Bi2TiAlO6 (Fm-3m)

This crystal was built from La2TiAlO6 (Fm-3m; itself made from LaAlO3 by substitution) by replacing La by Bi.

Method
We optimised the atoms and lattice with plane-wave PBEsol in VASP, keeping the symmetry. For comparison we relaxed it with the machine-learned potential SevenNet-0.

Computing times, on virtual CPUs of a shared server
Method | k-points | One run
PBEsol (VASP) | 7×7×7 | 70 s on 1 CPU
r2SCAN (VASP) | 7×7×7 | 2.7 min on 1 CPU
SevenNet-0 | n/a | under 1 s on 1 CPU
One run is the wall time to compute the 10-atom cell from scratch, at fixed geometry with those k-points, plus any analysis of its bands, orbitals and charges, which differs between methods.

A machine-learned potential finds that this structure, once disturbed, distorts and gains at least 53 meV per atom. The density of states is a broadened average over interpolated bands, and can be 20% or more from the value at the Fermi level itself.

Structure
The crystal is cubic, Fm-3m (No. 225), with a = 7.687 Å. Its sites are O 24e (0, 0, 0.254); Al 4b (0, 0, 1/2); Ti 4a (0, 0, 0); Bi 8c (1/4, 1/4, 1/4).

Stability
At 0 K, SevenNet-0 finds it unstable, with imaginary vibration at the zone centre (down to 205i cm⁻¹).

Properties
Method | Formation energy (eV/atom) | Volume per atom (Å³) | Density of states at E_F (states/eV per atom)
PBEsol | −2.120 | 11.36 | 0.33
SevenNet-0 | −2.012 | 11.93 | n/a

It has no band gap in PBEsol, and the states at the Fermi level are mainly Bi p and Ti d. With 10×10×10 k-points in place of 7×7×7, PBEsol gives a density of states at E_F of 0.29 states/eV per atom.